Crystal record: Ba4TiRuO8 (Cmmm)

Ba4TiRuO8 was derived from Sr2TiO4 (I4/mmm) by replacing 50% of the Ti by Ru in an ordered pattern, then replacing Sr by Ba.

How was it computed?
VASP relaxed the cell in r2SCAN, with PBE PAW potentials (O, Ti_sv, Ru_pv, Ba_sv_GW), a 520 eV cutoff, Gaussian smearing of 0.1 eV. That geometry also served for the hybrid HSE06 (VASP). A copy was also relaxed with PBEsol (VASP).

Computing times, on virtual CPUs of a shared Intel Xeon server
Method | k-points | One run
r2SCAN (VASP) | 6×6×6 | 4 min on 16 CPUs
PBEsol (VASP) | 6×6×6 | 4.2 min on 8 CPUs
r2SCAN-L (VASP) | 6×6×6 | 7.8 min on 8 CPUs
HSE06 (VASP) | 3×3×3 | 15 min on 16 CPUs
One run is the wall time to compute the 14-atom cell from scratch, at fixed geometry with those k-points, plus any analysis of its bands, orbitals and charges, which differs between methods.

The spins were started parallel, and another order may lie lower.

Where are the atoms?
The crystal is orthorhombic (Cmmm). Its primitive cell in extended XYZ format, in Å:
14
Lattice="-4.0413 4.0413 0 -4.0443 -4.0443 0 -2.0221 -2.0221 6.6035" pbc="T T T"
O -4.046 1.993 0
O -4.039 -1.996 0
O -2.049 -0.005 0
O -6.037 0.002 0
O -4.044 -4.044 1.974
O -4.043 -0.001 1.98
O -6.065 -2.024 4.624
O -2.022 -2.022 4.63
Ru 0 0 0
Ti -4.043 -0.001 0
Ba -4.044 -4.044 4.724
Ba -4.043 -0.001 4.714
Ba -6.065 -2.024 1.889
Ba -2.022 -2.022 1.879

What does the calculation predict?
Property | Method and value
Band gap (eV) | r2SCAN gives 0.27, HSE06 gives 1.71, PBEsol gives 0.00
Formation energy (eV/atom) | r2SCAN gives −2.845, PBEsol gives −2.665
Spin moment per atom (μB) | r2SCAN gives 0.14, HSE06 gives 0.14, PBEsol gives 0.14
Volume per atom (Å³) | r2SCAN gives 15.42, PBEsol gives 14.93

The r2SCAN gap is so narrow that the bands may be crossed or inverted. PBEsol+DMFT in the program w2dynamics has no result, as its self-consistent loop didn't settle.

What is known of its stability?
At 0 K, the machine-learned potential MACE-MPA-0 finds no imaginary vibration in a supercell of 56 atoms.